Rb2LaBiS4 (P2/m)

This crystal was derived from Cs2LaBiSe4 (P2/m) by replacing Se by Te, then replacing Cs by Rb, then replacing Te by S.

Method
Structure relaxed by r2SCAN in our DFT code. Relaxed separately: the hybrid HSE06 (VASP), PBEsol (our DFT code) and r2SCAN+SOC (our DFT code).

Computing times, on virtual CPUs of a shared AMD EPYC server
Method | k-points | One run
r2SCAN (our DFT code) | 4×6×3 | 46 s on 1 CPU
PBEsol (our DFT code) | 4×6×3 | 28 s on 1 CPU
r2SCAN+SOC (our DFT code) | 4×6×3 | 48 s on 2 CPUs
HSE06 (VASP) | 2×4×2 | not given
CAM-B3LYP (our DFT code) | 2×4×2 | 67 s on 1 CPU
One run is the wall time to compute the 8-atom cell from scratch, at fixed geometry with those k-points, plus any analysis of its bands, orbitals and charges, which differs between methods. Semilocal runs correct the energies, forces and stresses of HSE06 (VASP) and CAM-B3LYP (our DFT code) for a coarse k-mesh, and a single run's time leaves them out.

The formation energy's elemental references include the S8 molecule. The HSE06 k-mesh is coarse, which can put its gap about 0.05 eV off.

Structure
Monoclinic, P2/m (No. 10), with a = 7.336 Å, b = 4.244 Å, c = 8.055 Å, β = 107.7°
S 2m (0.237, 0, 0.701), 2n (0.270, 1/2, 0.300)
Rb 1a (0, 0, 0), 1e (1/2, 1/2, 0)
La 1f (0, 1/2, 1/2)
Bi 1g (1/2, 0, 1/2)

Rb has 6 S at 3.34 to 3.38 Å; La has 6 S at 2.90 to 2.91 Å; Bi has 6 S at 2.87 to 2.88 Å.

Stability
At 0 K, r2SCAN finds a vibration that is very soft or unstable, though PBEsol finds no imaginary vibration at the zone centre.

Properties
Property | r2SCAN | HSE06 | PBEsol | r2SCAN+SOC
Band gap (eV) | 2.29 | 2.67 | 1.96 | 1.84
Formation energy (eV/atom) | −1.569 | −1.435 | −1.373 | −1.524
Volume per atom (Å³) | 29.87 | 29.74 | 28.86 | 29.94
Bulk modulus (GPa) | n/a | n/a | 41 | n/a
Harmonic-mean electron mass (m_e) | 0.429 | 0.402 | 0.399 | n/a
Harmonic-mean hole mass (m_e) | 0.72 | 0.66 | 0.65 | 0.71
Mean electronic permittivity | 5.38 | n/a | 6.00 | n/a
Shear modulus (GPa) | n/a | n/a | 23 | n/a

In r2SCAN the gap is indirect; the valence edge is mainly S p. CAM-B3LYP typically makes a semiconductor's gap 2.5 eV too wide. The hybrid CAM-B3LYP in our DFT code disagrees on the band gap, giving 5.12 eV.